Relaxed structures: LaAgV2O6

Hydrostatic pressure was applied to LaAgV2O6. The atoms and the lattice relaxed at each pressure.

LaAgV2O6 (P4/mmm), at 2 GPa, spin-polarized, relaxed in PBE (Quantum ESPRESSO):
{"group": "P4/mmm", "cell": {"a": 3.832, "c": 7.689}, "sites": [["Ag", "1b", 0, 0, 0.5], ["La", "1a", 0, 0, 0], ["O", "1c", 0.5, 0.5, 0], ["O", "1d", 0.5, 0.5, 0.5], ["O", "4i", 0, 0.5, 0.2367], ["V", "2h", 0.5, 0.5, 0.2615]]}

LaAgV2O6 (P4/mmm), at 4 GPa, spin-polarized, relaxed in PBE (Quantum ESPRESSO):
{"group": "P4/mmm", "cell": {"a": 3.819, "c": 7.664}, "sites": [["Ag", "1b", 0, 0, 0.5], ["La", "1a", 0, 0, 0], ["O", "1c", 0.5, 0.5, 0], ["O", "1d", 0.5, 0.5, 0.5], ["O", "4i", 0, 0.5, 0.2368], ["V", "2h", 0.5, 0.5, 0.2614]]}

LaAgV2O6 (P4/mmm), at 8 GPa, spin-polarized, relaxed in PBE (Quantum ESPRESSO) (doubtful):
{"group": "P4/mmm", "cell": {"a": 3.795, "c": 7.617}, "sites": [["Ag", "1b", 0, 0, 0.5], ["La", "1a", 0, 0, 0], ["O", "1c", 0.5, 0.5, 0], ["O", "1d", 0.5, 0.5, 0.5], ["O", "4i", 0, 0.5, 0.2372], ["V", "2h", 0.5, 0.5, 0.2613]]}
